Orthorhombic Ag3HfH7 from first principles

Ag3HfH7 was derived from Ag3HfF7 (Cm) by replacing F by H.

PBEsol: plane-wave DFT (VASP), gave the structure
HSE06: hybrid DFT (VASP), at the PBEsol geometry
SevenNet-l3i5: machine-learned potential, relaxed for itself

Computing times, on virtual CPUs of a shared AMD EPYC server
Method | k-points | One run
PBEsol (VASP) | 5×5×5 | 63 s on 1 CPU
r2SCAN (VASP) | 5×5×5 | 3.2 min on 1 CPU
M06 (VASP) | 3×3×3 | 4.2 min on 2 CPUs
HSE06 (VASP) | 3×3×3 | 3.3 min on 2 CPUs
SevenNet-l3i5 | n/a | 1 s on 1 CPU
One run is the wall time to compute the 11-atom cell from scratch, at fixed geometry with those k-points, plus any analysis of its bands, orbitals and charges, which differs between methods.

An atom moved by 1.3 Å as the cell relaxed, so its bonds may not be those that it was built with.

Property | Method and value
Band gap (eV) | PBEsol gives 0.35, HSE06 gives 1.12
Formation energy (eV/atom) | PBEsol gives 0.049, SevenNet-l3i5 gives 0.261
Volume per atom (Å³) | PBEsol gives 8.72, SevenNet-l3i5 gives 10.09
Harmonic-mean electron mass (m_e) | PBEsol gives 0.424
Harmonic-mean hole mass (m_e) | PBEsol gives 0.46

In PBEsol the gap is indirect; the valence edge is mainly Hf d, H s and Ag d. M06 typically makes a semiconductor's gap 0.5 eV too wide. The hybrid M06 in the program VASP disagrees on the band gap, giving 1.91 eV.

At 0 K, SevenNet-l3i5 finds it unstable, with imaginary vibration at the zone centre (down to 443i cm⁻¹). In PBEsol it is unstable against its elements.

The crystal is orthorhombic (Fmm2). Its primitive cell in fractional coordinates:
a, b, c = 4.362, 4.362, 5.871 Å; α, β, γ = 110.58°, 110.58°, 93.09°
H 0.4204 0.4204 0.2886
H 0.3906 0.3906 0.6949
H 0.9546 0.9546 0.2886
H 0.9343 0.5083 0.3562
H 0.5083 0.9343 0.3562
H 0.0249 0.5249 0.9633
H 0.5249 0.0249 0.9633
Ag 0.0448 0.0448 0.0031
Ag 0.8384 0.3384 0.5905
Ag 0.3384 0.8384 0.5905
Hf 0.5848 0.5848 0.0832